Relaxed structures: YAgSn

The outermost plane of Ag on both faces of a (10-10) film of YAgSn was replaced by Zn, Cd or Au. The film has 12 atoms in its cell. They relaxed, at the in-plane lattice that an earlier step gave it.

A (10-10) film of YAgSn, about 8 Å thick, relaxed in PBEsol (VASP):
12
Lattice="4.6655 0 0 0 7.2931 0 0 0 19.7337" pbc="T T F"
Ag 0 2.453 6.48
Sn 0 5.343 6.483
Y 2.333 7.176 7.71
Y 2.333 3.713 7.866
Sn 0 1.521 9.104
Ag 0 5.806 9.249
Ag 2.333 2.159 10.485
Sn 2.333 5.167 10.629
Y 0 0.066 11.868
Y 0 3.53 12.024
Sn 2.333 1.696 13.251
Ag 2.333 6.1 13.254

A (10-10) film of YAgSn, about 8 Å thick, relaxed in SOGGA (VASP):
12
Lattice="4.6655 0 0 0 7.2931 0 0 0 19.7337" pbc="T T F"
Ag 0 2.463 6.493
Sn 0 5.341 6.501
Y 2.333 7.175 7.737
Y 2.333 3.714 7.879
Sn 0 1.527 9.103
Ag 0 5.792 9.258
Ag 2.333 2.145 10.476
Sn 2.333 5.173 10.631
Y 0 0.068 11.854
Y 0 3.528 11.997
Sn 2.333 1.694 13.233
Ag 2.333 6.11 13.241

A (10-10) film of YAgSn, about 8 Å thick, with Zn for the outermost Ag, relaxed in PBEsol (VASP):
12
Lattice="4.6655 0 0 0 7.2931 0 0 0 19.7743" pbc="T T F"
Sn 0 5.282 6.515
Zn 0 2.379 6.552
Y 2.333 7.214 7.629
Y 2.333 3.692 7.868
Sn 0 1.562 9.168
Ag 0 5.881 9.238
Ag 2.333 2.234 10.536
Sn 2.333 5.209 10.607
Y 0 0.046 11.906
Y 0 3.568 12.145
Zn 2.333 6.026 13.223
Sn 2.333 1.636 13.259

A (10-10) film of YAgSn, about 8 Å thick, with Zn for the outermost Ag, relaxed in SOGGA (VASP):
12
Lattice="4.6655 0 0 0 7.2931 0 0 0 19.7743" pbc="T T F"
Sn 0 5.281 6.528
Zn 0 2.389 6.567
Y 2.333 7.213 7.654
Y 2.333 3.695 7.882
Sn 0 1.567 9.169
Ag 0 5.866 9.244
Ag 2.333 2.219 10.53
Sn 2.333 5.213 10.605
Y 0 0.048 11.892
Y 0 3.567 12.12
Sn 2.333 1.634 13.247
Zn 2.333 6.036 13.207

A (10-10) film of YAgSn, about 8 Å thick, with Cd for the outermost Ag, relaxed in PBEsol (VASP):
12
Lattice="4.6655 0 0 0 7.2931 0 0 0 19.7743" pbc="T T F"
Cd 0 2.172 6.27
Sn 0 5.372 6.519
Y 2.333 7.248 7.658
Y 2.333 3.713 7.813
Sn 0 1.592 9.192
Ag 0 5.914 9.256
Ag 2.333 2.268 10.518
Sn 2.333 5.238 10.582
Y 0 0.067 11.961
Y 0 3.602 12.116
Sn 2.333 1.725 13.255
Cd 2.333 5.819 13.504

A (10-10) film of YAgSn, about 8 Å thick, with Cd for the outermost Ag, relaxed in SOGGA (VASP):
12
Lattice="4.6655 0 0 0 7.2931 0 0 0 19.7743" pbc="T T F"
Cd 0 2.182 6.287
Sn 0 5.372 6.53
Y 2.333 7.247 7.683
Y 2.333 3.716 7.828
Sn 0 1.597 9.191
Ag 0 5.897 9.26
Ag 2.333 2.25 10.514
Sn 2.333 5.244 10.583
Y 0 0.07 11.947
Y 0 3.6 12.091
Sn 2.333 1.726 13.245
Cd 2.333 5.828 13.488

A (10-10) film of YAgSn, about 8 Å thick, with Au for the outermost Ag, relaxed in PBEsol (VASP):
12
Lattice="4.6655 0 0 0 7.2931 0 0 0 19.7743" pbc="T T F"
Sn 0 5.359 6.47
Au 0 2.512 6.641
Y 2.333 7.19 7.69
Y 2.333 3.686 7.839
Sn 0 1.461 9.186
Ag 0 5.804 9.255
Ag 2.333 2.157 10.519
Sn 2.333 5.107 10.588
Y 0 0.039 11.935
Y 0 3.544 12.084
Au 2.333 6.158 13.133
Sn 2.333 1.712 13.304

A (10-10) film of YAgSn, about 8 Å thick, with Au for the outermost Ag, relaxed in SOGGA (VASP):
12
Lattice="4.6655 0 0 0 7.2931 0 0 0 19.7743" pbc="T T F"
Sn 0 5.357 6.486
Au 0 2.533 6.657
Y 2.333 7.183 7.72
Y 2.333 3.687 7.858
Sn 0 1.464 9.18
Ag 0 5.788 9.264
Ag 2.333 2.141 10.511
Sn 2.333 5.111 10.595
Y 0 0.04 11.916
Y 0 3.537 12.055
Au 2.333 6.179 13.118
Sn 2.333 1.71 13.288
